Tetragonal Ba2Pd4P2SbAs from first principles

This crystal was modelled from SrPd2PAs (P4mm; itself made from BaPd2As2 by substitution) by replacing Sr by Ba, then replacing 50% of the As by Sb in an ordered pattern.

Structure relaxed by PBE in the program GPAW. Also run on that structure: MS2 (VASP). Relaxed separately: the machine-learned potential MACE-MPA-0.

Computing times, on virtual CPUs of a shared server
Method | k-points | One run
PBE (GPAW) | 6×6×6 | 2.5 min on 6 CPUs
MS2 (VASP) | 6×6×6 | not given
MACE-MPA-0 | n/a | under 1 s on 1 CPU
One run is the wall time to compute the 10-atom cell from scratch, at fixed geometry with those k-points, plus any analysis of its bands, orbitals and charges, which differs between methods.

The density of states is a broadened average over interpolated bands, and can be 20% or more from the value at the Fermi level itself. The orbitals' densities at the program's own Fermi level add up to more than the PBE density of states. Two such values in three are over 10% too low, and some by half. The formation energy's elemental references include orthorhombic P.

The crystal is tetragonal (I4mm). Its primitive cell in JSON:
{"lattice_angstrom": [[-4.3924, 4.3924, 0.0], [-4.3924, -4.3924, 0.0], [4.3924, 0.0, 5.933]], "species": ["P", "P", "Sb", "As", "Ba", "Ba", "Pd", "Pd", "Pd", "Pd"], "fractional": [[0.3554, 0.8554, 0.7108], [0.8517, 0.3517, 0.7033], [0.1257, 0.6257, 0.2514], [0.6382, 0.1382, 0.2763], [0.9915, 0.9915, 0.983], [0.4915, 0.4915, 0.983], [0.0103, 0.0128, 0.5231], [0.5128, 0.5103, 0.5231], [0.5128, 0.0128, 0.5231], [0.0103, 0.5103, 0.5231]]}

At 0 K, MACE-MPA-0 finds no imaginary vibration in a supercell of 80 atoms. Its PBE energy of mixing from BaPd2PAs and BaPd2PSb in the P4mm structure is +8 meV/atom.

Property | Method and value
Formation energy (eV/atom) | PBE gives −0.748, MACE-MPA-0 gives −0.767
Volume per atom (Å³) | PBE gives 22.89, MACE-MPA-0 gives 22.75
Bulk modulus (GPa) | MACE-MPA-0 gives 47
Density of states within 0.4 eV of E_F (states/eV per atom) | PBE gives 0.39, MS2 gives 0.34

It has no band gap in PBE.